Relaxed structures: LaSi2

Superlattices of LaSi2 and LaGe2 were built with (110) interfaces. Each has n planes of Si and then n of Ge, and n was varied. Each stands free: its atoms and lattice relaxed, so the two kinds of layer share one in-plane lattice. The two pure crystals are given unstrained, in the same structure.

LaSiGe (I-4m2), 1 + 1 superlattice, relaxed in PBE (VASP):
{"group": "I-4m2", "cell": {"a": 4.284, "c": 15.076}, "sites": [["Ge", "4f", 0, 0.5, 0.1628], ["La", "2b", 0, 0, 0.5], ["La", "2d", 0, 0.5, 0.75], ["Si", "4e", 0, 0, 0.0786]]}

LaSiGe (I-4m2), 1 + 1 superlattice, relaxed in r2SCAN (VASP):
{"group": "I-4m2", "cell": {"a": 4.293, "c": 14.976}, "sites": [["Ge", "4f", 0, 0.5, 0.6625], ["La", "2a", 0, 0, 0], ["La", "2c", 0, 0.5, 0.25], ["Si", "4e", 0, 0, 0.4213]]}

LaGe2 (I41/amd), relaxed in PBE (VASP):
{"group": "I4_1/amd", "origin": 2, "cell": {"a": 4.303, "c": 15.78}, "sites": [["Ge", "8e", 0, 0.25, 0.7935], ["La", "4b", 0, 0.25, 0.375]]}
